Relaxed structures: BaTiO3

One point defect at a time was put into BaTiO3: Ba vacancy; Ti-on-Ba antisite; Ba interstitial. The perfect cell has 30 atoms. Its lattice was held, and the atoms relaxed.

A neutral Ti-on-Ba antisite in BaTiO3 (Pm), 30-atom cell, spin-polarized, relaxed in PBE (VASP):
30
Lattice="3.9964 3.9964 -4.2274 3.9964 -3.9964 -4.2274 -3.9964 0 -8.4548" pbc="T T T"
Ti 4.035 0.019 -16.418
O 3.982 -0.015 -14.626
Ba 1.993 -1.998 -14.416
Ba 2.038 1.998 -14.43
O -0.018 -1.998 -12.465
O 2.03 0.031 -12.466
O 0.02 1.998 -12.444
Ti 3.909 -0.084 -12.229
Ti 0.039 -0.019 -12.191
O -0.015 0.015 -10.399
O 4.047 0.036 -10.439
Ba 1.991 1.998 -10.251
Ti 1.948 -1.998 -9.045
O 1.993 -3.845 -8.371
O 3.836 -1.998 -8.379
O 1.993 -0.151 -8.371
O 0.126 -1.998 -8.33
O -1.966 -0.031 -8.239
O 5.962 -0.028 -8.205
O 0.092 1.998 -8.24
O 3.929 1.998 -8.223
Ti 4.044 0.039 -8.054
Ti -0.087 0.084 -8.002
O 0.051 -0.036 -6.211
O 3.968 -0.021 -6.248
Ba 2.004 1.998 -5.954
Ba 2.021 -1.998 -5.861
O 1.966 0.028 -3.978
Ti 0.048 -0.039 -3.826
O -0.028 0.021 -2.021

A neutral Ba interstitial in BaTiO3 (Pm), 30-atom cell, relaxed in PBE (VASP):
31
Lattice="3.9964 3.9964 -4.2274 3.9964 -3.9964 -4.2274 -3.9964 0 -8.4548" pbc="T T T"
Ti 3.945 -0.084 -16.729
O 4.152 0.093 -14.878
O 2.065 0.14 -12.752
Ti -0.051 0.084 -12.502
O -0.047 1.998 -12.523
Ti 3.979 -0.007 -12.218
Ba 1.86 -1.998 -11.669
O 0.156 -0.093 -10.65
Ba -1.865 1.998 -10.536
O 3.807 -0.145 -10.389
Ba -1.841 -1.998 -10.334
Ba 1.966 1.998 -10.267
Ba 2.102 -1.998 -8.988
O -1.931 -0.14 -8.525
O 0.07 1.998 -8.441
O 5.979 0.008 -8.25
O 4.036 1.998 -8.249
O -0.089 -1.998 -7.977
Ti -0.017 0.007 -7.99
O 1.992 0.17 -7.958
O 1.992 3.826 -7.958
O 4.179 -1.998 -7.916
Ti 4.03 0.087 -7.92
O -0.189 0.145 -6.161
O 4.02 0.14 -6.123
Ba 1.886 1.998 -6.002
Ba 1.881 -1.998 -5.836
O 3.843 -1.998 -4.379
O 1.982 -0.008 -4.022
Ti 0.034 -0.087 -3.692
O 0.024 -0.14 -1.896
